Relaxed structures: SiTe2

Biaxial strain was applied to SiTe2 in the (0001) plane. Positive strain is tensile. The atoms and the rest of the lattice relaxed, so that the only stress is the imposed one.

SiTe2 (P-3m1), -1.2% biaxial strain in the (0001) plane, relaxed in r2SCAN+rVV10 (our DFT code):
{"group": "P-3m1", "cell": {"a": 3.739, "c": 6.814}, "sites": [["Si", "1a", 0, 0, 0], ["Te", "2d", "1/3", "2/3", 0.2378]]}

SiTe2 (P-3m1), -1.2% biaxial strain in the (0001) plane, relaxed in rVV10 (our DFT code):
{"group": "P-3m1", "cell": {"a": 3.794, "c": 6.797}, "sites": [["Si", "1a", 0, 0, 0], ["Te", "2d", "1/3", "2/3", 0.2456]]}

SiTe2 (P-3m1), -1.2% biaxial strain in the (0001) plane, relaxed in LDA (GPAW):
{"group": "P-3m1", "cell": {"a": 3.669, "c": 6.545}, "sites": [["Si", "1a", 0, 0, 0], ["Te", "2d", "1/3", "2/3", 0.2503]]}

SiTe2 (P-3m1), +1.2% biaxial strain in the (0001) plane, relaxed in r2SCAN+rVV10 (our DFT code):
{"group": "P-3m1", "cell": {"a": 3.83, "c": 6.702}, "sites": [["Si", "1a", 0, 0, 0], ["Te", "2d", "1/3", "2/3", 0.2385]]}

SiTe2 (P-3m1), +1.2% biaxial strain in the (0001) plane, relaxed in rVV10 (our DFT code):
{"group": "P-3m1", "cell": {"a": 3.887, "c": 6.66}, "sites": [["Si", "1a", 0, 0, 0], ["Te", "2d", "1/3", "2/3", 0.2472]]}

SiTe2 (P-3m1), +1.2% biaxial strain in the (0001) plane, relaxed in LDA (GPAW):
{"group": "P-3m1", "cell": {"a": 3.758, "c": 6.397}, "sites": [["Si", "1a", 0, 0, 0], ["Te", "2d", "1/3", "2/3", 0.2518]]}

SiTe2 (P-3m1), +2.4% biaxial strain in the (0001) plane, relaxed in r2SCAN+rVV10 (our DFT code):
{"group": "P-3m1", "cell": {"a": 3.876, "c": 6.613}, "sites": [["Si", "1a", 0, 0, 0], ["Te", "2d", "1/3", "2/3", 0.2399]]}

SiTe2 (P-3m1), +2.4% biaxial strain in the (0001) plane, relaxed in rVV10 (our DFT code):
{"group": "P-3m1", "cell": {"a": 3.933, "c": 6.491}, "sites": [["Si", "1a", 0, 0, 0], ["Te", "2d", "1/3", "2/3", 0.2513]]}

SiTe2 (P-3m1), +2.4% biaxial strain in the (0001) plane, relaxed in LDA (GPAW):
{"group": "P-3m1", "cell": {"a": 3.803, "c": 6.103}, "sites": [["Si", "1a", 0, 0, 0], ["Te", "2d", "1/3", "2/3", 0.2614]]}

SiTe2 (P-3m1), +2.4% biaxial strain in the (0001) plane, other dimensions held, relaxed in r2SCAN+rVV10 (our DFT code):
{"group": "P-3m1", "cell": {"a": 3.876, "c": 6.763}, "sites": [["Si", "1a", 0, 0, 0], ["Te", "2d", "1/3", "2/3", 0.2352]]}

SiTe2 (P-3m1), +2.4% biaxial strain in the (0001) plane, other dimensions held, relaxed in rVV10 (our DFT code):
{"group": "P-3m1", "cell": {"a": 3.933, "c": 6.744}, "sites": [["Si", "1a", 0, 0, 0], ["Te", "2d", "1/3", "2/3", 0.2433]]}

SiTe2 (P-3m1), +2.4% biaxial strain in the (0001) plane, other dimensions held, relaxed in LDA (GPAW):
{"group": "P-3m1", "cell": {"a": 3.803, "c": 6.5}, "sites": [["Si", "1a", 0, 0, 0], ["Te", "2d", "1/3", "2/3", 0.2459]]}
